Relaxed structures: Li6FeCl8

The amount of Br in Li6FeCl8 was varied, by putting it in place of one Cl atom (6-fold site) in cells of 30 and 15 atoms. In each cell the atoms and the lattice relaxed.

Li6FeCl8 (Fm-3m), spin-polarized, relaxed in r2SCAN (VASP):
{"group": "Fm-3m", "cell": {"a": 10.197}, "sites": [["Cl", "8c", 0.25, 0.25, 0.25], ["Cl", "24e", 0, 0, 0.2419], ["Fe", "4a", 0, 0, 0], ["Li", "24d", 0, 0.25, 0.25]]}

Li6FeCl8 (Fm-3m), spin-polarized, relaxed in PBEsol (VASP):
{"group": "Fm-3m", "cell": {"a": 10.124}, "sites": [["Cl", "8c", 0.25, 0.25, 0.25], ["Cl", "24e", 0, 0, 0.2412], ["Fe", "4a", 0, 0, 0], ["Li", "24d", 0, 0.25, 0.25]]}

Li6FeCl8 (Fm-3m), spin-polarized, relaxed in TPSS (VASP):
{"group": "Fm-3m", "cell": {"a": 10.259}, "sites": [["Cl", "8c", 0.25, 0.25, 0.25], ["Cl", "24e", 0, 0, 0.2409], ["Fe", "4a", 0, 0, 0], ["Li", "24d", 0, 0.25, 0.25]]}

Br substituting for Cl (6-fold site) in Li6FeCl8 (Fm-3m), 6.25% Br, spin-polarized, relaxed in r2SCAN (VASP):
{"group": "P-4m2", "cell": {"a": 7.254, "c": 10.23}, "sites": [["Br", "1b", 0.5, 0.5, 0], ["Cl", "1a", 0, 0, 0], ["Cl", "1c", 0.5, 0.5, 0.5], ["Cl", "1d", 0, 0, 0.5], ["Cl", "2g", 0, 0.5, 0.0103], ["Cl", "2g", 0, 0.5, 0.4923], ["Cl", "8l", 0.2397, 0.2573, 0.252], ["Fe", "2g", 0, 0.5, 0.2513], ["Li", "2e", 0, 0, 0.2525], ["Li", "2f", 0.5, 0.5, 0.2585], ["Li", "4h", 0.245, 0.245, 0], ["Li", "4i", 0.2476, 0.2476, 0.5]]}

Br substituting for Cl (6-fold site) in Li6FeCl8 (Fm-3m), 6.25% Br, spin-polarized, relaxed in PBEsol (VASP):
{"group": "P-4m2", "cell": {"a": 7.197, "c": 10.182}, "sites": [["Br", "1b", 0.5, 0.5, 0], ["Cl", "1a", 0, 0, 0], ["Cl", "1c", 0.5, 0.5, 0.5], ["Cl", "1d", 0, 0, 0.5], ["Cl", "2g", 0, 0.5, 0.0109], ["Cl", "2g", 0, 0.5, 0.4914], ["Cl", "8l", 0.2392, 0.2586, 0.2517], ["Fe", "2g", 0, 0.5, 0.2511], ["Li", "2e", 0, 0, 0.2535], ["Li", "2f", 0.5, 0.5, 0.2575], ["Li", "4h", 0.2441, 0.2441, 0], ["Li", "4i", 0.2488, 0.2488, 0.5]]}

Br substituting for Cl (6-fold site) in Li6FeCl8 (Fm-3m), 12.5% Br, spin-polarized, relaxed in r2SCAN (VASP):
{"group": "F-43m", "cell": {"a": 10.304}, "sites": [["Br", "4d", 0.25, 0.25, 0.75], ["Cl", "4c", 0.25, 0.25, 0.25], ["Cl", "24f", 0, 0, 0.2402], ["Fe", "4a", 0, 0, 0], ["Li", "24g", 0.0059, 0.25, 0.25]]}

Br substituting for Cl (6-fold site) in Li6FeCl8 (Fm-3m), 12.5% Br, spin-polarized, relaxed in PBEsol (VASP):
{"group": "F-43m", "cell": {"a": 10.234}, "sites": [["Br", "4d", 0.25, 0.25, 0.75], ["Cl", "4c", 0.25, 0.25, 0.25], ["Cl", "24f", 0, 0, 0.2392], ["Fe", "4a", 0, 0, 0], ["Li", "24g", 0.0046, 0.25, 0.25]]}

Br substituting for Cl (6-fold site) in Li6FeCl8 (Fm-3m), 12.5% Br, spin-polarized, relaxed in TPSS (VASP):
{"group": "F-43m", "cell": {"a": 10.371}, "sites": [["Br", "4d", 0.25, 0.25, 0.75], ["Cl", "4c", 0.25, 0.25, 0.25], ["Cl", "24f", 0, 0, 0.239], ["Fe", "4a", 0, 0, 0], ["Li", "24g", 0.0045, 0.25, 0.25]]}
